Crystal record: Pb3Zn4Te7 (Cm)

This crystal was modelled from Cd3Zn4Te7 (Cm; itself made from ZnTe by substitution) by replacing Cd by Pb.

How was it computed?
The geometry is from HSE06 (our DFT code, 420 eV cutoff) under symmetry constraints. Values from r2SCAN (our DFT code) follow a separate relaxation.

Computing times, on virtual CPUs of a shared AMD EPYC server
Method | k-points | One run
HSE06 (our DFT code) | 3×3×1 | 67 s on 2 CPUs
r2SCAN (our DFT code) | 6×6×2 | 2.2 min on 2 CPUs
r2SCAN+SOC (our DFT code) | 6×6×2 | 1.9 min on 8 CPUs
M05-2X (VASP) | 3×3×1 | not given
One run is the wall time to compute the 14-atom cell from scratch, at fixed geometry with those k-points, plus any analysis of its bands, orbitals and charges, which differs between methods. Semilocal runs correct the energies, forces and stresses of HSE06 (our DFT code) for a coarse k-mesh, and a single run's time leaves them out.

A machine-learned potential finds that this structure, once disturbed, distorts and gains at least 17 meV per atom. Spin-orbit coupling is left out of the properties listed below, though the crystal holds Pb and Te. The HSE06 k-mesh is coarse, which can put its gap about 0.1 eV off.

Where are the atoms?
The crystal is monoclinic (Cm). Its primitive cell in POSCAR format:
Pb3Zn4Te7
1.0
7.4206 -2.2238 0.3014
7.4206 2.2238 0.3014
-0.7895 0 15.0882
Zn Pb Te
4 3 7
Direct
0.9136 0.9136 0.2028
0.2044 0.2044 0.3433
0.0769 0.0769 0.7927
0.3668 0.3668 0.9388
0.4879 0.4879 0.4894
0.7872 0.7872 0.6548
0.6363 0.6363 0.0679
0.3728 0.3728 0.2885
0.6828 0.6828 0.4416
0.9935 0.9935 0.6323
0.2587 0.2587 0.7897
0.5298 0.5298 0.8734
0.8433 0.8433 0.0354
0.0961 0.0961 0.1994

What does the calculation predict?
Property | Method and value
Band gap (eV) | HSE06 gives 1.36, r2SCAN gives 0.98
Formation energy (eV/atom) | HSE06 gives −0.425, r2SCAN gives −0.407
Volume per atom (Å³) | HSE06 gives 35.64, r2SCAN gives 35.14
Harmonic-mean electron mass (m_e) | r2SCAN gives 0.650

In HSE06 the gap is indirect. M05-2X typically makes a semiconductor's gap 2.1 eV too wide. The hybrid M05-2X in the program VASP disagrees on the band gap, giving 3.28 eV. PBEsol in our DFT code disagrees on the formation energy, giving −0.240 eV/atom.

What is known of its stability?
At 0 K, HSE06 finds a vibration that is very soft or unstable.